Relaxed structures: Ge5Si

In Ge5Si, one Ge atom in 20 (site 2 of 5) was replaced by N, Al or Sn. All runs used one cell of 24 atoms, in which the atoms and the lattice relaxed.

Ge5Si (started in P21), relaxed in PBE0:
{"group": "Cmc2_1", "cell": {"a": 3.967, "b": 20.625, "c": 6.551}, "sites": [["Ge", "4a", 0, 0.0538, 0.0679], ["Ge", "4a", 0, 0.278, 0.5611], ["Ge", "4a", 0, 0.2786, 0.9364], ["Ge", "4a", 0, 0.3901, 0.4371], ["Ge", "4a", 0, 0.391, 0.0598], ["Si", "4a", 0, 0.055, 0.4379]]}

Ge5Si (started in P21), relaxed in HSE06:
{"group": "Cmc2_1", "cell": {"a": 3.971, "b": 20.644, "c": 6.558}, "sites": [["Ge", "4a", 0, 0.0538, 0.0679], ["Ge", "4a", 0, 0.278, 0.561], ["Ge", "4a", 0, 0.2786, 0.9364], ["Ge", "4a", 0, 0.3901, 0.4371], ["Ge", "4a", 0, 0.391, 0.0597], ["Si", "4a", 0, 0.055, 0.4379]]}

N substituting for Ge (site 2 of 5) in Ge5Si (P21), 1 in 20, relaxed in r2SCAN:
24
Lattice="3.8841 -0.0038 6.393 4.0285 -0.0926 -6.481 1.8525 10.1093 0.0484" pbc="T T T"
Si 5.908 8.859 -3.666
Ge 5.868 2.113 -3.62
Ge 3.944 5.615 -3.623
Ge 5.906 4.41 -2.853
Ge 3.835 7.971 -2.93
Ge 3.975 0.878 -2.646
Ge 7.868 7.803 -0.552
Ge 5.901 4.326 -0.42
Ge 2.013 4.52 -0.387
Ge 4.053 8.117 -0.336
Si 3.836 0.77 -0.187
Ge 7.89 5.525 0.33
Ge 5.872 1.988 0.392
Ge 1.948 2.18 0.405
Ge 4.028 5.694 0.362
Ge 1.908 8.995 0.447
N 5.388 9.32 0.659
Si 5.678 9.068 2.406
Ge 5.931 2.105 2.842
Ge 3.894 5.55 2.778
Ge 3.91 7.866 3.496
Ge 3.864 1.051 3.562
Ge 5.884 4.424 3.583
Si 3.854 1.098 5.967

N substituting for Ge (site 2 of 5) in Ge5Si (P21), 1 in 20, relaxed in PBEsol:
24
Lattice="3.8642 -0.0096 6.3857 4.017 -0.0937 -6.4789 1.8363 10.1016 0.0434" pbc="T T T"
Si 5.89 8.838 -3.682
Ge 5.84 2.109 -3.628
Ge 3.93 5.625 -3.633
Ge 5.881 4.404 -2.853
Ge 3.804 7.979 -2.929
Ge 3.968 0.853 -2.634
Ge 7.725 7.85 -0.531
Ge 5.885 4.31 -0.42
Ge 2.003 4.517 -0.386
Ge 4.028 8.112 -0.346
Si 3.826 0.758 -0.186
Ge 7.863 5.546 0.311
Ge 4.02 5.696 0.347
Ge 5.859 1.974 0.385
Ge 1.948 2.176 0.397
Ge 1.874 8.968 0.432
N 5.361 9.298 0.65
Si 5.644 9.052 2.4
Ge 5.921 2.091 2.834
Ge 3.88 5.542 2.763
Ge 3.891 7.853 3.507
Ge 3.845 1.041 3.554
Ge 5.864 4.408 3.575
Si 3.843 1.076 5.954

N substituting for Ge (site 2 of 5) in Ge5Si (P21), 1 in 20, relaxed in HSE06:
24
Lattice="3.8931 0.0013 6.3914 4.036 -0.0919 -6.4782 1.8643 10.1375 0.0521" pbc="T T T"
Ge 5.878 2.129 -3.616
Ge 3.948 5.642 -3.603
Si 5.916 8.903 -3.646
Ge 3.841 8.001 -2.923
Ge 5.915 4.429 -2.849
Ge 3.981 0.894 -2.641
Ge 7.949 7.808 -0.547
Ge 5.9 4.34 -0.415
Ge 2.019 4.527 -0.382
Ge 4.073 8.144 -0.325
Si 3.845 0.756 -0.189
Ge 7.902 5.526 0.346
Ge 5.874 1.992 0.391
Ge 1.953 2.176 0.404
Ge 4.03 5.716 0.369
Ge 1.937 9.047 0.464
N 5.443 9.302 0.627
Si 5.702 9.094 2.397
Ge 5.945 2.124 2.842
Ge 3.898 5.579 2.791
Ge 3.872 1.061 3.542
Ge 3.915 7.905 3.489
Ge 5.893 4.444 3.583
Si 3.856 1.115 5.953

Al substituting for Ge (site 2 of 5) in Ge5Si (P21), 1 in 20, relaxed in r2SCAN:
24
Lattice="3.9513 -0.0026 6.5871 3.9566 -0.0077 -6.5903 1.9636 10.3121 0.0033" pbc="T T T"
Ge 5.924 9.159 -6.14
Ge 5.947 2.256 -3.727
Ge 3.951 5.747 -3.726
Si 5.922 9.157 -3.707
Ge 3.952 1.115 -2.871
Ge 5.926 4.568 -2.887
Ge 3.927 8.053 -2.865
Si 3.951 1.157 -0.46
Ge 1.959 4.553 -0.432
Ge 5.934 4.572 -0.424
Ge 3.964 8.027 -0.418
Ge 7.869 8.032 -0.423
Ge 1.989 2.247 0.391
Ge 5.916 2.253 0.387
Ge 3.936 5.728 0.399
Ge 7.919 5.741 0.402
Al 5.92 9.224 0.477
Ge 5.912 2.257 2.859
Ge 3.946 5.75 2.859
Si 5.919 9.18 2.905
Ge 5.921 4.568 3.695
Ge 3.957 8.056 3.721
Ge 3.949 1.097 3.784
Si 3.946 1.127 6.202

Al substituting for Ge (site 2 of 5) in Ge5Si (P21), 1 in 20, relaxed in PBEsol:
24
Lattice="3.9469 -0.0029 6.5807 3.9533 -0.0079 -6.5845 1.961 10.3027 0.003" pbc="T T T"
Ge 5.918 9.147 -6.136
Ge 5.945 2.251 -3.725
Ge 3.948 5.743 -3.724
Si 5.916 9.147 -3.707
Ge 3.948 1.112 -2.875
Ge 5.92 4.561 -2.885
Ge 3.924 8.048 -2.863
Si 3.947 1.155 -0.467
Ge 1.956 4.546 -0.433
Ge 5.93 4.567 -0.423
Ge 3.965 8.022 -0.416
Ge 7.855 8.03 -0.422
Ge 1.99 2.242 0.389
Ge 5.908 2.249 0.385
Ge 3.931 5.722 0.396
Ge 7.912 5.739 0.4
Al 5.913 9.223 0.482
Ge 5.902 2.251 2.855
Ge 3.941 5.746 2.855
Si 5.913 9.173 2.905
Ge 5.914 4.562 3.689
Ge 3.952 8.05 3.717
Ge 3.945 1.094 3.788
Si 3.941 1.123 6.203

Al substituting for Ge (site 2 of 5) in Ge5Si (P21), 1 in 20, relaxed in HSE06:
24
Lattice="3.967 0.0015 6.591 3.9672 -0.0013 -6.5912 1.9838 10.3366 0.0022" pbc="T T T"
Ge 5.952 9.193 -6.14
Ge 5.968 2.266 -3.724
Ge 3.969 5.764 -3.725
Si 5.95 9.187 -3.706
Ge 3.967 1.125 -2.873
Ge 5.952 4.585 -2.888
Ge 3.951 8.076 -2.869
Si 3.97 1.164 -0.458
Ge 1.973 4.563 -0.433
Ge 5.96 4.59 -0.421
Ge 3.988 8.049 -0.417
Ge 7.913 8.06 -0.42
Ge 1.999 2.25 0.39
Ge 5.937 2.265 0.387
Ge 3.951 5.745 0.398
Ge 7.949 5.763 0.403
Al 5.949 9.254 0.478
Ge 5.934 2.266 2.864
Ge 3.965 5.766 2.863
Si 5.952 9.207 2.907
Ge 5.949 4.585 3.694
Ge 3.983 8.078 3.72
Ge 3.967 1.104 3.785
Si 3.966 1.135 6.208

Sn substituting for Ge (site 2 of 5) in Ge5Si (P21), 1 in 20, relaxed in r2SCAN:
24
Lattice="3.9897 -0.0013 6.5984 3.9901 0.0025 -6.5986 1.9965 10.3667 -0.003" pbc="T T T"
Ge 5.985 9.241 -6.148
Ge 6 2.288 -3.727
Ge 3.989 5.769 -3.727
Si 5.985 9.223 -3.699
Ge 3.989 1.141 -2.899
Ge 5.988 4.608 -2.901
Ge 3.99 8.087 -2.893
Si 3.994 1.266 -0.481
Ge 1.98 4.569 -0.428
Ge 6 4.616 -0.43
Ge 3.914 8.016 -0.436
Ge 8.059 8.028 -0.441
Ge 1.991 2.274 0.389
Ge 5.991 2.302 0.384
Ge 3.971 5.724 0.398
Ge 7.999 5.752 0.405
Sn 5.987 9.264 0.453
Ge 5.969 2.285 2.866
Ge 3.992 5.769 2.865
Si 5.987 9.234 3.009
Ge 5.982 4.598 3.699
Ge 3.993 8.086 3.7
Ge 3.991 1.133 3.787
Si 3.988 1.141 6.214

Sn substituting for Ge (site 2 of 5) in Ge5Si (P21), 1 in 20, relaxed in PBEsol:
24
Lattice="3.9873 -0.0003 6.5828 3.9876 0.0034 -6.583 1.9977 10.3745 -0.003" pbc="T T T"
Ge 5.983 9.254 -6.13
Ge 5.999 2.29 -3.718
Ge 3.987 5.777 -3.716
Si 5.983 9.233 -3.688
Ge 3.987 1.14 -2.897
Ge 5.986 4.61 -2.896
Ge 3.991 8.094 -2.889
Si 3.993 1.266 -0.483
Ge 1.979 4.568 -0.426
Ge 5.998 4.619 -0.428
Ge 3.913 8.022 -0.434
Ge 8.058 8.035 -0.441
Ge 1.992 2.272 0.388
Ge 5.986 2.305 0.381
Ge 3.969 5.729 0.396
Ge 7.995 5.76 0.404
Sn 5.986 9.276 0.453
Ge 5.963 2.287 2.859
Ge 3.991 5.776 2.86
Si 5.986 9.246 3.005
Ge 5.98 4.6 3.688
Ge 3.992 8.094 3.687
Ge 3.989 1.134 3.782
Si 3.986 1.142 6.205

Sn substituting for Ge (site 2 of 5) in Ge5Si (P21), 1 in 20, relaxed in PBE0:
24
Lattice="3.993 -0.0019 6.5957 3.9933 0.0018 -6.5958 1.9965 10.3818 -0.0029" pbc="T T T"
Ge 5.989 9.255 -6.145
Ge 6.005 2.289 -3.724
Ge 3.991 5.778 -3.725
Si 5.989 9.236 -3.696
Ge 3.993 1.141 -2.898
Ge 5.993 4.614 -2.9
Ge 3.992 8.099 -2.893
Si 3.996 1.263 -0.478
Ge 1.981 4.577 -0.427
Ge 6.003 4.621 -0.429
Ge 3.917 8.031 -0.434
Ge 8.062 8.041 -0.439
Ge 1.992 2.276 0.389
Ge 5.995 2.303 0.384
Ge 3.974 5.733 0.397
Ge 8.004 5.759 0.404
Sn 5.99 9.276 0.452
Ge 5.974 2.286 2.867
Ge 3.995 5.777 2.865
Si 5.99 9.247 3.005
Ge 5.987 4.604 3.696
Ge 3.994 8.099 3.697
Ge 3.994 1.133 3.783
Si 3.991 1.143 6.211

Sn substituting for Ge (site 2 of 5) in Ge5Si (P21), 1 in 20, relaxed in HSE06:
24
Lattice="3.9971 -0.0018 6.6024 3.9974 0.0019 -6.6026 1.9986 10.3919 -0.003" pbc="T T T"
Ge 5.995 9.265 -6.151
Ge 6.011 2.291 -3.728
Ge 3.995 5.783 -3.728
Si 5.995 9.245 -3.7
Ge 3.997 1.142 -2.9
Ge 5.999 4.618 -2.903
Ge 3.996 8.108 -2.896
Si 4.001 1.265 -0.478
Ge 1.983 4.581 -0.427
Ge 6.01 4.625 -0.429
Ge 3.921 8.039 -0.435
Ge 8.071 8.05 -0.44
Ge 1.994 2.278 0.389
Ge 6.002 2.304 0.384
Ge 3.978 5.739 0.398
Ge 8.012 5.765 0.404
Sn 5.997 9.286 0.453
Ge 5.981 2.288 2.87
Ge 3.999 5.783 2.868
Si 5.997 9.256 3.008
Ge 5.993 4.609 3.7
Ge 3.999 8.107 3.701
Ge 3.998 1.134 3.788
Si 3.995 1.144 6.218
